Relaxed structures from a DFT study of In2O3 (Ia-3) with W on 6.25% of the In sites (1.9×10²¹ cm⁻³); periodic array of neutral dopants, site beside 6 O, at the undoped r2SCAN lattice

They can include metastable forms, forms that only their symmetry keeps from distorting, and reference structures, such as a clean host or a free molecule. Many lattices were held, and may come from another functional.

A doped cell (In15WO24, net moment 2 μB), relaxed in r2SCAN on the undoped crystal's lattice:
{"group": "C2", "cell": {"a": 14.364, "b": 10.157, "c": 10.157, "beta": 135.0}, "sites": [["In", "2a", 0, 0.4675, 0], ["In", "2b", 0, 0.0329, 0.5], ["In", "2b", 0, 0.5325, 0.5], ["In", "4c", 0.0301, 0.7487, 0.2796], ["In", "4c", 0.0321, 0.2504, 0.7817], ["In", "4c", 0.2484, 0.0018, 0.5307], ["In", "4c", 0.249, 0.4985, 0.9663], ["In", "4c", 0.2495, 0.7501, 0.7469], ["In", "4c", 0.2499, 0.7492, 0.2482], ["O", "4c", 0.1039, 0.1117, 0.014], ["O", "4c", 0.1084, 0.8821, 0.5076], ["O", "4c", 0.1097, 0.6206, 0.2057], ["O", "4c", 0.1105, 0.3818, 0.7065], ["O", "4c", 0.1139, 0.8503, 0.9795], ["O", "4c", 0.119, 0.1557, 0.48], ["O", "4c", 0.1199, 0.3474, 0.2623], ["O", "4c", 0.1218, 0.6552, 0.7621], ["O", "4c", 0.1426, 0.901, 0.263], ["O", "4c", 0.1532, 0.6087, 0.5213], ["O", "4c", 0.1537, 0.1096, 0.7882], ["O", "4c", 0.1541, 0.3862, 0.0233], ["W", "2a", 0, 0.969, 0]]}

A doped cell (In15WO24, net moment 2 μB), relaxed in r2SCAN on the undoped crystal's lattice:
{"group": "R-3", "cell": {"a": 14.364, "c": 8.796}, "sites": [["In", "9e", 0, 0.5, 0], ["In", "18f", 0.0128, 0.7722, 0.0208], ["In", "18f", 0.0712, 0.1762, 0.6452], ["O", "18f", 0.0009, 0.2704, 0.7388], ["O", "18f", 0.0097, 0.4819, 0.7523], ["O", "18f", 0.0634, 0.1647, 0.3914], ["O", "18f", 0.0688, 0.9243, 0.8866], ["W", "3a", 0, 0, 0]]}
